Relaxed structures: U2Rh2In

The amount of Pt in U2Rh2In was varied, by putting it in place of one Rh atom in cells of 30, 20 and 10 atoms. In each cell the atoms and the lattice relaxed.

U2Rh2In (P4/mbm), spin-polarized, relaxed in r2SCAN (doubtful):
{"group": "P4/mbm", "cell": {"a": 7.623, "c": 3.626}, "sites": [["In", "2a", 0, 0, 0], ["Rh", "4g", 0.1403, 0.6403, 0], ["U", "4h", 0.1666, 0.3334, 0.5]]}

U2Rh2In (P4/mbm), spin-polarized, relaxed in HSE06 (doubtful):
{"group": "P4/mbm", "cell": {"a": 7.662, "c": 3.618}, "sites": [["In", "2a", 0, 0, 0], ["Rh", "4g", 0.1358, 0.6358, 0], ["U", "4h", 0.1712, 0.3288, 0.5]]}

Pt substituting for Rh in U2Rh2In (P4/mbm), 8.33% Pt, spin-polarized, relaxed in PBEsol:
{"group": "Amm2", "cell": {"a": 10.457, "b": 10.684, "c": 10.677}, "sites": [["In", "4d", 0, 0.2492, 0.2495], ["In", "8f", 0.3344, 0.2497, 0.7502], ["Pt", "2a", 0, 0, 0.8652], ["Rh", "2a", 0, 0, 0.1403], ["Rh", "4c", 0.3262, 0, 0.139], ["Rh", "4c", 0.3263, 0, 0.8604], ["Rh", "4d", 0, 0.1399, 0.5], ["Rh", "8f", 0.3426, 0.1388, 0.4995], ["U", "2b", 0.5, 0, 0.331], ["U", "2b", 0.5, 0, 0.6691], ["U", "4c", 0.1668, 0, 0.3385], ["U", "4c", 0.1689, 0, 0.6577], ["U", "4e", 0.5, 0.1572, 0.9995], ["U", "8f", 0.1689, 0.1683, 0.0016]]}

Pt substituting for Rh in U2Rh2In (P4/mbm), 8.33% Pt, spin-polarized, relaxed in r2SCAN (doubtful):
{"group": "Amm2", "cell": {"a": 10.922, "b": 10.794, "c": 10.792}, "sites": [["In", "4d", 0, 0.2496, 0.2486], ["In", "8f", 0.3346, 0.25, 0.2502], ["Pt", "2a", 0, 0, 0.8708], ["Rh", "2a", 0, 0, 0.1448], ["Rh", "4c", 0.3268, 0, 0.1384], ["Rh", "4c", 0.3304, 0, 0.8594], ["Rh", "4d", 0, 0.1397, 0.4979], ["Rh", "8f", 0.3408, 0.1398, 0.4997], ["U", "2b", 0.5, 0, 0.3291], ["U", "2b", 0.5, 0, 0.671], ["U", "4c", 0.1668, 0, 0.3323], ["U", "4c", 0.1684, 0, 0.663], ["U", "4e", 0.5, 0.1634, 0.9988], ["U", "8f", 0.1691, 0.172, 0.002]]}

Pt substituting for Rh in U2Rh2In (P4/mbm), 12.5% Pt, spin-polarized, relaxed in PBEsol:
{"group": "Amm2", "cell": {"a": 6.958, "b": 10.715, "c": 10.706}, "sites": [["In", "4d", 0, 0.2492, 0.2494], ["In", "4e", 0.5, 0.2493, 0.7506], ["Pt", "2a", 0, 0, 0.8654], ["Rh", "2a", 0, 0, 0.1399], ["Rh", "2b", 0.5, 0, 0.1384], ["Rh", "2b", 0.5, 0, 0.8608], ["Rh", "4d", 0, 0.1392, 0.4999], ["Rh", "4e", 0.5, 0.1383, 0.4988], ["U", "4c", 0.2493, 0, 0.3349], ["U", "4c", 0.2525, 0, 0.6613], ["U", "8f", 0.2527, 0.1659, 0.0015]]}

Pt substituting for Rh in U2Rh2In (P4/mbm), 12.5% Pt, spin-polarized, relaxed in r2SCAN (doubtful):
{"group": "Amm2", "cell": {"a": 7.29, "b": 10.797, "c": 10.817}, "sites": [["In", "4d", 0, 0.2496, 0.2485], ["In", "4e", 0.5, 0.2492, 0.75], ["Pt", "2a", 0, 0, 0.8703], ["Rh", "2a", 0, 0, 0.1448], ["Rh", "2b", 0.5, 0, 0.1396], ["Rh", "2b", 0.5, 0, 0.8613], ["Rh", "4d", 0, 0.1405, 0.4987], ["Rh", "4e", 0.5, 0.1396, 0.4981], ["U", "4c", 0.2498, 0, 0.3305], ["U", "4c", 0.2519, 0, 0.6642], ["U", "8f", 0.2525, 0.1696, 0.001]]}

Pt substituting for Rh in U2Rh2In (P4/mbm), 25% Pt, spin-polarized, relaxed in PBEsol:
10
Lattice="0 0 3.483 7.6 0.0048 0 0.0048 7.6 0" pbc="T T T"
Pt 2.78 1.023 0
Rh 6.542 2.762 0
In 3.804 3.805 0
Rh 1.045 4.861 0
Rh 4.861 6.547 0
In 7.603 7.603 0
U 5.102 1.261 1.741
U 1.211 2.591 1.741
U 6.334 5.073 1.741
U 2.546 6.301 1.741

Pt substituting for Rh in U2Rh2In (P4/mbm), 25% Pt, spin-polarized, relaxed in r2SCAN (doubtful):
10
Lattice="0 0 3.6615 7.6627 -0.0105 0 -0.0105 7.6627 0" pbc="T T T"
In 7.652 0.001 0
Pt 2.837 0.989 0
Rh 6.57 2.772 0
In 3.815 3.837 0
Rh 1.043 4.919 0
Rh 4.919 6.559 0
U 5.165 1.298 1.831
U 1.24 2.586 1.831
U 6.339 5.139 1.831
U 2.517 6.324 1.831

Pt substituting for Rh in U2Rh2In (P4/mbm), 25% Pt, spin-polarized, relaxed in HSE06 (doubtful):
10
Lattice="0 0 3.6252 7.7156 -0.0153 0 -0.0153 7.7156 0" pbc="T T T"
In 7.707 -0.008 0
Pt 2.856 0.994 0
Rh 6.672 2.801 0
In 3.843 3.858 0
Rh 1.034 4.893 0
Rh 4.901 6.65 0
U 5.221 1.318 1.813
U 1.26 2.59 1.813
U 6.355 5.195 1.813
U 2.517 6.345 1.813
